Relaxed structures: Sc2O2Se

Hydrostatic pressure was applied to Sc2O2Se. The atoms and the lattice relaxed at each pressure.

Sc2O2Se (I4/mmm), at 5 GPa, relaxed in PBEsol:
{"group": "I4/mmm", "cell": {"a": 3.539, "c": 11.01}, "sites": [["O", "4d", 0, 0.5, 0.25], ["Sc", "4e", 0, 0, 0.3424], ["Se", "2a", 0, 0, 0]]}

Sc2O2Se (I4/mmm), at 10 GPa, relaxed in PBEsol:
{"group": "I4/mmm", "cell": {"a": 3.502, "c": 10.835}, "sites": [["O", "4d", 0, 0.5, 0.25], ["Sc", "4e", 0, 0, 0.3442], ["Se", "2a", 0, 0, 0]]}

Sc2O2Se (I4/mmm), at 15 GPa, relaxed in PBEsol:
{"group": "I4/mmm", "cell": {"a": 3.469, "c": 10.687}, "sites": [["O", "4d", 0, 0.5, 0.25], ["Sc", "4e", 0, 0, 0.3458], ["Se", "2a", 0, 0, 0]]}
